Relaxed structures: RbNaMg2As2

In RbNaMg2As2, every As atom was replaced by P, Sb or Bi. Each began in the structure of RbNaMg2As2, and the atoms and the lattice relaxed within its symmetry.

RbNaMg2As2 (P4mm), relaxed in r2SCAN (VASP):
{"group": "P4mm", "cell": {"a": 4.472, "c": 8.081}, "sites": [["As", "1a", 0, 0, 0.4308], ["As", "1b", 0.5, 0.5, 0.8038], ["Mg", "2c", 0, 0.5, 0.624], ["Na", "1b", 0.5, 0.5, 0.3228], ["Rb", "1a", 0, 0, 0.9986]]}

RbNaMg2As2 (P4mm), relaxed in PBEsol (VASP):
{"group": "P4mm", "cell": {"a": 4.462, "c": 7.945}, "sites": [["As", "1a", 0, 0, 0.4287], ["As", "1b", 0.5, 0.5, 0.8128], ["Mg", "2c", 0, 0.5, 0.6257], ["Na", "1b", 0.5, 0.5, 0.3134], ["Rb", "1a", 0, 0, 0.9977]]}

RbNaMg2As2 (P4mm), relaxed in SG4 (VASP):
{"group": "P4mm", "cell": {"a": 4.455, "c": 7.995}, "sites": [["As", "1a", 0, 0, 0.4283], ["As", "1b", 0.5, 0.5, 0.8113], ["Mg", "2c", 0, 0.5, 0.6253], ["Na", "1b", 0.5, 0.5, 0.3173], ["Rb", "1a", 0, 0, 0.9967]]}

RbNaMg2As2 (P4mm), relaxed in TPSS (VASP):
{"group": "P4mm", "cell": {"a": 4.498, "c": 8.199}, "sites": [["As", "1a", 0, 0, 0.4301], ["As", "1b", 0.5, 0.5, 0.8031], ["Mg", "2c", 0, 0.5, 0.6238], ["Na", "1b", 0.5, 0.5, 0.3267], ["Rb", "1a", 0, 0, 0.9966]]}

RbNaMg2As2 (P4mm), relaxed in PBEsol+D3(BJ) (SIESTA):
{"group": "P4mm", "cell": {"a": 4.422, "c": 7.606}, "sites": [["As", "1a", 0, 0, 0.4258], ["As", "1b", 0.5, 0.5, 0.8293], ["Mg", "2c", 0, 0.5, 0.6288], ["Na", "1b", 0.5, 0.5, 0.2927], ["Rb", "1a", 0, 0, 0.9987]]}

RbNaMg2P2 (P4mm), relaxed in r2SCAN (VASP):
{"group": "P4mm", "cell": {"a": 4.366, "c": 7.906}, "sites": [["Mg", "2c", 0, 0.5, 0.6238], ["Na", "1b", 0.5, 0.5, 0.3225], ["P", "1a", 0, 0, 0.4363], ["P", "1b", 0.5, 0.5, 0.7974], ["Rb", "1a", 0, 0, 0.0003]]}

RbNaMg2P2 (P4mm), relaxed in SG4 (VASP):
{"group": "P4mm", "cell": {"a": 4.35, "c": 7.784}, "sites": [["Mg", "2c", 0, 0.5, 0.6251], ["Na", "1b", 0.5, 0.5, 0.3162], ["P", "1a", 0, 0, 0.434], ["P", "1b", 0.5, 0.5, 0.805], ["Rb", "1a", 0, 0, 0.9987]]}

RbNaMg2P2 (P4mm), relaxed in TPSS (VASP):
{"group": "P4mm", "cell": {"a": 4.396, "c": 7.939}, "sites": [["Mg", "2c", 0, 0.5, 0.6243], ["Na", "1b", 0.5, 0.5, 0.3215], ["P", "1a", 0, 0, 0.4362], ["P", "1b", 0.5, 0.5, 0.7988], ["Rb", "1a", 0, 0, 0.999]]}

RbNaMg2P2 (P4mm), relaxed in PBEsol+D3(BJ) (SIESTA):
{"group": "P4mm", "cell": {"a": 4.331, "c": 7.403}, "sites": [["Mg", "2c", 0, 0.5, 0.6286], ["Na", "1b", 0.5, 0.5, 0.2904], ["P", "1a", 0, 0, 0.4319], ["P", "1b", 0.5, 0.5, 0.8234], ["Rb", "1a", 0, 0, 0.0013]]}

RbNaMg2Sb2 (P4mm), relaxed in PBEsol (VASP):
{"group": "P4mm", "cell": {"a": 4.715, "c": 8.392}, "sites": [["Mg", "2c", 0, 0.5, 0.6263], ["Na", "1b", 0.5, 0.5, 0.3148], ["Rb", "1a", 0, 0, 0.9927], ["Sb", "1a", 0, 0, 0.4196], ["Sb", "1b", 0.5, 0.5, 0.8245]]}

RbNaMg2Sb2 (P4mm), relaxed in SG4 (VASP):
{"group": "P4mm", "cell": {"a": 4.706, "c": 8.459}, "sites": [["Mg", "2c", 0, 0.5, 0.6253], ["Na", "1b", 0.5, 0.5, 0.321], ["Rb", "1a", 0, 0, 0.9916], ["Sb", "1a", 0, 0, 0.4188], ["Sb", "1b", 0.5, 0.5, 0.822]]}

RbNaMg2Sb2 (P4mm), relaxed in TPSS (VASP):
{"group": "P4mm", "cell": {"a": 4.758, "c": 8.696}, "sites": [["Mg", "2c", 0, 0.5, 0.6235], ["Na", "1b", 0.5, 0.5, 0.3312], ["Rb", "1a", 0, 0, 0.9922], ["Sb", "1a", 0, 0, 0.4206], ["Sb", "1b", 0.5, 0.5, 0.8131]]}

RbNaMg2Sb2 (P4mm), relaxed in PBEsol+D3(BJ) (SIESTA):
{"group": "P4mm", "cell": {"a": 4.656, "c": 8.058}, "sites": [["Mg", "2c", 0, 0.5, 0.6293], ["Na", "1b", 0.5, 0.5, 0.2971], ["Rb", "1a", 0, 0, 0.9925], ["Sb", "1a", 0, 0, 0.4158], ["Sb", "1b", 0.5, 0.5, 0.8401]]}

RbNaMg2Bi2 (P4mm), relaxed in SG4 (VASP):
{"group": "P4mm", "cell": {"a": 4.787, "c": 8.645}, "sites": [["Bi", "1a", 0, 0, 0.4134], ["Bi", "1b", 0.5, 0.5, 0.8254], ["Mg", "2c", 0, 0.5, 0.6249], ["Na", "1b", 0.5, 0.5, 0.3264], ["Rb", "1a", 0, 0, 0.9891]]}

RbNaMg2Bi2 (P4mm), relaxed in TPSS (VASP):
{"group": "P4mm", "cell": {"a": 4.846, "c": 8.859}, "sites": [["Bi", "1a", 0, 0, 0.4147], ["Bi", "1b", 0.5, 0.5, 0.819], ["Mg", "2c", 0, 0.5, 0.6235], ["Na", "1b", 0.5, 0.5, 0.3334], ["Rb", "1a", 0, 0, 0.9899]]}

RbNaMg2Bi2 (P4mm), relaxed in PBEsol+D3(BJ) (SIESTA):
{"group": "P4mm", "cell": {"a": 4.73, "c": 8.207}, "sites": [["Bi", "1a", 0, 0, 0.4095], ["Bi", "1b", 0.5, 0.5, 0.8451], ["Mg", "2c", 0, 0.5, 0.6291], ["Na", "1b", 0.5, 0.5, 0.3014], ["Rb", "1a", 0, 0, 0.9898]]}

RbNaMg2Sb2 (P4mm), held on the lattice of RbNaMg2As2, relaxed in r2SCAN (VASP):
{"group": "P4mm", "cell": {"a": 4.472, "c": 8.082}, "sites": [["Mg", "2c", 0, 0.5, 0.6289], ["Na", "1b", 0.5, 0.5, 0.2915], ["Rb", "1a", 0, 0, 0.0011], ["Sb", "1a", 0, 0, 0.4145], ["Sb", "1b", 0.5, 0.5, 0.8391]]}

RbNaMg2Sb2 (P4mm), held on the lattice of RbNaMg2As2, relaxed in PBEsol (VASP):
{"group": "P4mm", "cell": {"a": 4.462, "c": 7.945}, "sites": [["Mg", "2c", 0, 0.5, 0.6302], ["Na", "1b", 0.5, 0.5, 0.2876], ["Rb", "1a", 0, 0, 0.998], ["Sb", "1a", 0, 0, 0.4121], ["Sb", "1b", 0.5, 0.5, 0.8459]]}

RbNaMg2Sb2 (P4mm), held on the lattice of RbNaMg2As2, relaxed in SG4 (VASP):
{"group": "P4mm", "cell": {"a": 4.455, "c": 7.995}, "sites": [["Mg", "2c", 0, 0.5, 0.6297], ["Na", "1b", 0.5, 0.5, 0.2907], ["Rb", "1a", 0, 0, 0.9981], ["Sb", "1a", 0, 0, 0.4115], ["Sb", "1b", 0.5, 0.5, 0.8445]]}

RbNaMg2Sb2 (P4mm), held on the lattice of RbNaMg2As2, relaxed in TPSS (VASP):
{"group": "P4mm", "cell": {"a": 4.497, "c": 8.18}, "sites": [["Mg", "2c", 0, 0.5, 0.629], ["Na", "1b", 0.5, 0.5, 0.2931], ["Rb", "1a", 0, 0, 0.0002], ["Sb", "1a", 0, 0, 0.4138], ["Sb", "1b", 0.5, 0.5, 0.8391]]}

RbNaMg2Sb2 (P4mm), held on the lattice of RbNaMg2As2, relaxed in PBEsol+D3(BJ) (SIESTA):
{"group": "P4mm", "cell": {"a": 4.423, "c": 7.599}, "sites": [["Mg", "2c", 0, 0.5, 0.6314], ["Na", "1b", 0.5, 0.5, 0.2844], ["Rb", "1a", 0, 0, 0.9925], ["Sb", "1a", 0, 0, 0.4079], ["Sb", "1b", 0.5, 0.5, 0.8564]]}
